Relaxed structures: TiS

A uniaxial stress strained TiS along [0001]. Positive strain is tensile. The atoms and the rest of the lattice relaxed, so that the only stress is the imposed one.

TiS (P63/mmc), -1% uniaxial strain along [0001], relaxed in PBE (Quantum ESPRESSO):
{"group": "P6_3/mmc", "cell": {"a": 3.27, "c": 6.4}, "sites": [["S", "2c", "1/3", "2/3", 0.25], ["Ti", "2a", 0, 0, 0]]}

TiS (P63/mmc), -0.5% uniaxial strain along [0001], relaxed in PBE (Quantum ESPRESSO):
{"group": "P6_3/mmc", "cell": {"a": 3.264, "c": 6.432}, "sites": [["S", "2c", "1/3", "2/3", 0.25], ["Ti", "2a", 0, 0, 0]]}

TiS (P63/mmc), +0.5% uniaxial strain along [0001], relaxed in PBE (Quantum ESPRESSO):
{"group": "P6_3/mmc", "cell": {"a": 3.253, "c": 6.496}, "sites": [["S", "2c", "1/3", "2/3", 0.25], ["Ti", "2a", 0, 0, 0]]}

TiS (P63/mmc), +1% uniaxial strain along [0001], relaxed in PBE (Quantum ESPRESSO):
{"group": "P6_3/mmc", "cell": {"a": 3.248, "c": 6.529}, "sites": [["S", "2c", "1/3", "2/3", 0.25], ["Ti", "2a", 0, 0, 0]]}

TiS (P63/mmc), +1% uniaxial strain along [0001], other dimensions held, relaxed in PBE (Quantum ESPRESSO):
{"group": "P6_3/mmc", "cell": {"a": 3.258, "c": 6.529}, "sites": [["S", "2c", "1/3", "2/3", 0.25], ["Ti", "2a", 0, 0, 0]]}
